Tetragonal BaLaSe2F from first principles

The starting structure is a calculated one from the Alexandria database (agm004990649).

Method
VASP relaxed the cell in HSE06, with PBE PAW potentials (F, Se, Ba_sv_GW, La), a 520 eV cutoff, Gaussian smearing of 0.02 eV, 25% exact exchange screened at 0.2 1/Å, and energies, forces and stresses corrected to twice the k-points along each axis by r2SCAN's change. A copy was also relaxed with r2SCAN (VASP).

Computing times, on virtual CPUs of a shared Intel Xeon server
Method | k-points | One run
HSE06 (VASP) | 4×4×1 | 5.4 min on 12 CPUs
r2SCAN (VASP) | 6×6×2 | 4.2 min on 8 CPUs
MS2 (VASP) | 6×6×2 | 18 min on 4 CPUs
MN15 (VASP) | 3×3×1 | 8.3 min on 2 CPUs
One run is the wall time to compute the 10-atom cell from scratch, at fixed geometry with those k-points, plus any analysis of its bands, orbitals and charges, which differs between methods. Semilocal runs correct the energies, forces and stresses of HSE06 (VASP) for a coarse k-mesh, and a single run's time leaves them out.

A machine-learned potential finds that this structure, once disturbed, distorts and gains at least 33 meV per atom. The HSE06 k-mesh is coarse, which can put its gap about 0.05 eV off.

Structure
The crystal is tetragonal (P4/nmm). Its primitive cell in fractional coordinates:
a, b, c = 4.344, 4.344, 15.104 Å; α, β, γ = 90°, 90°, 90°
F 0 0 0
F 0.5 0.5 0
Se 0.5 0 0.4083
Se 0 0.5 0.5917
Se 0.5 0 0.8019
Se 0 0.5 0.1981
Ba 0.5 0 0.1005
Ba 0 0.5 0.8995
La 0.5 0 0.622
La 0 0.5 0.378

Stability
At 0 K, the machine-learned potential PET-MAD-S 1.6+D3(BJ) finds almost no stiffness against one strain.

Properties
Band gap (eV): HSE06 gives 1.00, r2SCAN gives 0.61
Formation energy (eV/atom): HSE06 gives −2.774, r2SCAN gives −2.875
Volume per atom (Å³): HSE06 gives 28.51, r2SCAN gives 28.53
Harmonic-mean electron mass (m_e): r2SCAN gives 0.463

In HSE06 the gap is direct; the valence edge is mainly Se p; the conduction edge is mainly La d. MN15 typically makes a semiconductor's gap 1.1 eV too wide. The hybrid MN15 in the program VASP disagrees on the band gap, giving 2.29 eV. PBEsol in the program VASP disagrees on the band gap, giving 0.11 eV. TASK in the program GPAW has no result, as it didn't converge within the allowed steps.